Computed properties of HfNbRu2O8 (C2/m)

HfNbRu2O8 was modelled from HfNbIr2O8 (C2/m; itself made from IrO2 by substitution) by replacing Ir by Ru.

How was it computed?
Structure relaxed by PBE in the program VASP. Relaxed separately: the machine-learned potential MACE-MPA-0.

Computing times, on virtual CPUs of a shared server
Method | k-points | One run
PBE (VASP) | 6×6×7 | 3.5 min on 8 CPUs
MACE-MPA-0 | n/a | under 1 s on 1 CPU
One run is the wall time to compute the 12-atom cell from scratch, at fixed geometry with those k-points, plus any analysis of its bands, orbitals and charges, which differs between methods.

The density of states is a broadened average over interpolated bands, and can be 20% or more from the value at the Fermi level itself. PBE often misses the gap of magnetic compounds like this one. The spins were started parallel, and another order may lie lower.

Where are the atoms?
data_HfNbRu2O8
_symmetry_space_group_name_H-M 'C2/m'
_symmetry_Int_Tables_number 12
_cell_length_a 9.39
_cell_length_b 6.317
_cell_length_c 4.696
_cell_angle_alpha 90
_cell_angle_beta 90.41
_cell_angle_gamma 90
loop_
_atom_site_label
_atom_site_fract_x
_atom_site_fract_y
_atom_site_fract_z
O1 0.0974 0.2604 0.3045
O2 0.1545 0 0.8195
O3 0.3435 0 0.1962
Nb1 0 0.5 0.5
Hf1 0 0 0.5
Ru1 0.25 0.25 0

What is known of its stability?
At 0 K, MACE-MPA-0 finds a vibration that is very soft or unstable.

What does the calculation predict?
Property | PBE | MACE-MPA-0
Formation energy (eV/atom) | −2.018 | n/a
Spin moment per atom (μB) | 0.16 | n/a
Volume per atom (Å³) | 11.61 | 11.83
Bulk modulus (GPa) | n/a | 200
Density of states within 0.4 eV of E_F (states/eV per atom) | 0.58 | n/a

It has no band gap in PBE, and the states at the Fermi level are mainly Ru d.